Relaxed structures: AgO

In AgO, a fraction x of the Ag atoms was replaced by Cu. Every composition used one cell of 8 atoms with 4 of these sites, and the atoms and the lattice relaxed.

AgO (P42/mmc), relaxed in r2SCAN (our DFT code):
{"group": "P4_2/mmc", "cell": {"a": 3.235, "c": 5.547}, "sites": [["Ag", "2c", 0, 0.5, 0], ["O", "2e", 0, 0, 0.25]]}

AgO (P42/mmc), relaxed in LDA (VASP):
{"group": "P4_2/mmc", "cell": {"a": 3.182, "c": 5.436}, "sites": [["Ag", "2c", 0, 0.5, 0], ["O", "2e", 0, 0, 0.25]]}

AgO (P42/mmc), relaxed in N12 (VASP):
{"group": "P4_2/mmc", "cell": {"a": 3.244, "c": 5.498}, "sites": [["Ag", "2c", 0, 0.5, 0], ["O", "2e", 0, 0, 0.25]]}

AgO (P42/mmc), relaxed in HSE06 (our DFT code):
{"group": "P4_2/mmc", "cell": {"a": 3.266, "c": 5.477}, "sites": [["Ag", "2c", 0, 0.5, 0], ["O", "2e", 0, 0, 0.25]]}

CuAg3O4 (Fmmm), relaxed in PBEsol (our DFT code):
{"group": "Fmmm", "cell": {"a": 6.067, "b": 6.588, "c": 10.697}, "sites": [["Ag", "4b", 0, 0, 0.5], ["Ag", "8f", 0.25, 0.25, 0.25], ["Cu", "4a", 0, 0, 0], ["O", "16n", 0.2265, 0, 0.1204]]}

CuAg3O4 (Fmmm), relaxed in HSE06 (our DFT code) (doubtful: it relaxed to a cell whose proportions differ from the given one's by over 8%):
{"group": "Fmmm", "cell": {"a": 5.76, "b": 7.009, "c": 11.259}, "sites": [["Ag", "4b", 0, 0, 0.5], ["Ag", "8f", 0.25, 0.25, 0.25], ["Cu", "4a", 0, 0, 0], ["O", "16n", 0.2313, 0, 0.1108]]}

CuAgO2 (I4122), relaxed in r2SCAN (our DFT code):
{"group": "I4_122", "cell": {"a": 4.404, "c": 10.367}, "sites": [["Ag", "4b", 0, 0, 0.5], ["Cu", "4a", 0, 0, 0], ["O", "8f", 0.1952, 0.75, 0.125]]}

CuAgO2 (I4122), relaxed in PBEsol (our DFT code):
{"group": "I4_122", "cell": {"a": 4.378, "c": 10.346}, "sites": [["Ag", "4a", 0, 0, 0], ["Cu", "4b", 0, 0, 0.5], ["O", "8f", 0.2014, 0.75, 0.625]]}

CuAgO2 (I4122), relaxed in LDA (VASP):
{"group": "I4_122", "cell": {"a": 4.312, "c": 10.303}, "sites": [["Ag", "4b", 0, 0, 0.5], ["Cu", "4a", 0, 0, 0], ["O", "8f", 0.2044, 0.75, 0.125]]}

CuAgO2 (I4122), relaxed in N12 (VASP):
{"group": "I4_122", "cell": {"a": 4.391, "c": 10.395}, "sites": [["Ag", "4b", 0, 0, 0.5], ["Cu", "4a", 0, 0, 0], ["O", "8f", 0.203, 0.75, 0.125]]}

CuAgO2 (I4122), relaxed in HSE06 (our DFT code):
{"group": "I4_122", "cell": {"a": 4.48, "c": 10.176}, "sites": [["Ag", "4b", 0, 0, 0.5], ["Cu", "4a", 0, 0, 0], ["O", "8f", 0.1869, 0.75, 0.125]]}

Cu3AgO4 (Fmmm), relaxed in PBEsol (our DFT code):
{"group": "Fmmm", "cell": {"a": 5.731, "b": 6.292, "c": 10.241}, "sites": [["Ag", "4b", 0, 0, 0.5], ["Cu", "4a", 0, 0, 0], ["Cu", "8f", 0.25, 0.25, 0.25], ["O", "16m", 0, 0.2244, 0.1282]]}

Cu3AgO4 (Fmmm), relaxed in HSE06 (our DFT code):
{"group": "Fmmm", "cell": {"a": 5.667, "b": 6.583, "c": 10.2}, "sites": [["Ag", "4b", 0, 0, 0.5], ["Cu", "4a", 0, 0, 0], ["Cu", "8f", 0.25, 0.25, 0.25], ["O", "16m", 0, 0.2144, 0.1307]]}

CuO (P42/mmc), relaxed in r2SCAN (our DFT code):
{"group": "P4_2/mmc", "cell": {"a": 2.894, "c": 5.125}, "sites": [["Cu", "2c", 0, 0.5, 0], ["O", "2e", 0, 0, 0.25]]}

CuO (P42/mmc), relaxed in N12 (VASP):
{"group": "P4_2/mmc", "cell": {"a": 2.905, "c": 5.095}, "sites": [["Cu", "2c", 0, 0.5, 0], ["O", "2e", 0, 0, 0.25]]}

CuO (P42/mmc), relaxed in HSE06 (our DFT code):
{"group": "P4_2/mmc", "cell": {"a": 2.919, "c": 5.11}, "sites": [["Cu", "2c", 0, 0.5, 0], ["O", "2e", 0, 0, 0.25]]}
